Magnetic moments of ErCo9Si4 (I4/mcm)

The starting structure is Materials Project mp-1213148.

Method
VASP relaxed the atoms and the lattice in PBE, with PBE PAW potentials (Si, Co, Er_3), a 520 eV cutoff, Gaussian smearing of 0.1 eV and 5×5×5 k-points along the computed cell's own vectors. The spins are collinear and spin–orbit coupling is left out, so no moment has an orbital part. An atom's moment is the part within a sphere round it, so the atoms' moments needn't add up to the cell's. In a test, such moments on V to Ni lay typically 0.2 to 0.4 μB from measured ordered moments. In a test, a search of spin orders like the one below ended with antiparallel spins for three in four known antiferromagnets, and with parallel ones for seven in eight ferromagnets.

Computing times, on virtual CPUs of a shared Intel Xeon server
Method | k-points | Work | Runs | Total CPU time
PBE (VASP) | 5×5×5 | 1 cell of 28 atoms, relaxed | 4 | 5.4 h
A total includes any relaxation, mostly from another method's geometry, and further runs for band edges, spin states, other properties or references, whose cells and meshes can differ.

The 4f electrons of Er are frozen in the core, as in Er³⁺, so no computed moment includes theirs. By Hund's rules the free ion has 9 μB, from spin and orbit together, and a crystal's field can lower that. The PBE formation energy is against the pure elements, each relaxed by the same method, and has no fitted corrections. In a test on known compounds, such values lay typically 0.05 eV per atom from measured enthalpies, and over 0.18 in one case of ten. It doesn't show whether the crystal is stable against other compounds.

Structure
The crystal is tetragonal, I4/mcm (No. 140), with a = 7.682 Å, c = 11.419 Å. These and the sites are of the conventional cell, and the computed one has 28 atoms.

Element | Site | Position | Spin moment in PBE, without the 4f electrons of Er (μB)
Si | 16l | 0.3323, 0.1677, 0.1223 | −0.02
Co | 4d | 0, 1/2, 0 | 0.32
Co | 16l | 0.1322, 0.3678, 0.1807 | 0.31
Co | 16k | 0.0704, 0.1976, 0 | 0.94
Er | 4a | 0, 0, 1/4 | −0.08

Results
Property | Method and value
Net spin moment of the 28-atom cell, without the 4f electrons of Er | PBE gives 9.91 μB
Formation energy | PBE gives −0.485 eV/atom
Volume | PBE gives 12.03 Å³ per atom

In PBE the state given has parallel spins, and no gap or one of under 0.1 eV. Its spins started with sizes of 2.5 μB on Co. The crystal was first relaxed from a start with parallel spins, and two other patterns of signs were then tried at that geometry. The first state is the one given. The nearest other had antiparallel spins that cancel, and lay 4 meV per atom of Co above it. So small a difference leaves the true order open. The relaxation kept the symmetry of the atoms and their starting spins. Any distortions of under 0.02 Å were then averaged out.